Relaxed structures: FeIr4ZnGa2

Superlattices of FeIr4ZnGa2 and FeCo4ZnGa2 were built with (001) interfaces. Each has n planes of Ir and then n of Co, and n was varied. Each stands free: its atoms and lattice relaxed, so the two kinds of layer share one in-plane lattice. The two pure crystals are given unstrained, in the same structure.

FeIr4ZnGa2 (P4/mmm), spin-polarized, relaxed in LDA (doubtful):
{"group": "P4/mmm", "cell": {"a": 4.205, "c": 5.949}, "sites": [["Fe", "1a", 0, 0, 0], ["Ga", "1b", 0, 0, 0.5], ["Ga", "1c", 0.5, 0.5, 0], ["Ir", "4i", 0, 0.5, 0.2476], ["Zn", "1d", 0.5, 0.5, 0.5]]}

FeCo2Ir2ZnGa2 (P4mm), 1 + 1 superlattice, spin-polarized, relaxed in LDA:
{"group": "P4mm", "cell": {"a": 4.099, "c": 5.733}, "sites": [["Co", "2c", 0, 0.5, 0.2448], ["Fe", "1a", 0, 0, 0.0255], ["Ga", "1a", 0, 0, 0.482], ["Ga", "1b", 0.5, 0.5, 0.0159], ["Ir", "2c", 0, 0.5, 0.7527], ["Zn", "1b", 0.5, 0.5, 0.4814]]}

FeCo2Ir2ZnGa2 (P4mm), 1 + 1 superlattice, spin-polarized, relaxed in r2SCAN:
{"group": "P4mm", "cell": {"a": 4.163, "c": 5.819}, "sites": [["Co", "2c", 0, 0.5, 0.2452], ["Fe", "1a", 0, 0, 0.0254], ["Ga", "1a", 0, 0, 0.4858], ["Ga", "1b", 0.5, 0.5, 0.012], ["Ir", "2c", 0, 0.5, 0.7519], ["Zn", "1b", 0.5, 0.5, 0.4828]]}

FeCo2Ir2ZnGa2 (P4/mmm), 2 + 2 superlattice, spin-polarized, relaxed in LDA (doubtful):
{"group": "P4/mmm", "cell": {"a": 4.095, "c": 11.489}, "sites": [["Co", "4i", 0, 0.5, 0.1183], ["Fe", "2g", 0, 0, 0.228], ["Ga", "1a", 0, 0, 0], ["Ga", "1b", 0, 0, 0.5], ["Ga", "2h", 0.5, 0.5, 0.2328], ["Ir", "4i", 0, 0.5, 0.3637], ["Zn", "1c", 0.5, 0.5, 0], ["Zn", "1d", 0.5, 0.5, 0.5]]}

FeCo2Ir2ZnGa2 (P4/mmm), 2 + 2 superlattice, spin-polarized, relaxed in r2SCAN (doubtful):
{"group": "P4/mmm", "cell": {"a": 4.161, "c": 11.655}, "sites": [["Co", "4i", 0, 0.5, 0.1194], ["Fe", "2g", 0, 0, 0.2296], ["Ga", "1a", 0, 0, 0], ["Ga", "1b", 0, 0, 0.5], ["Ga", "2h", 0.5, 0.5, 0.2355], ["Ir", "4i", 0, 0.5, 0.3653], ["Zn", "1c", 0.5, 0.5, 0], ["Zn", "1d", 0.5, 0.5, 0.5]]}

FeCo4ZnGa2 (P4/mmm), spin-polarized, relaxed in LDA:
{"group": "P4/mmm", "cell": {"a": 3.943, "c": 5.581}, "sites": [["Co", "4i", 0, 0.5, 0.2451], ["Fe", "1a", 0, 0, 0], ["Ga", "1b", 0, 0, 0.5], ["Ga", "1c", 0.5, 0.5, 0], ["Zn", "1d", 0.5, 0.5, 0.5]]}

FeCo4ZnGa2 (P4/mmm), spin-polarized, relaxed in r2SCAN (doubtful):
{"group": "P4/mmm", "cell": {"a": 4.01, "c": 5.733}, "sites": [["Co", "4i", 0, 0.5, 0.2446], ["Fe", "1a", 0, 0, 0], ["Ga", "1b", 0, 0, 0.5], ["Ga", "1c", 0.5, 0.5, 0], ["Zn", "1d", 0.5, 0.5, 0.5]]}
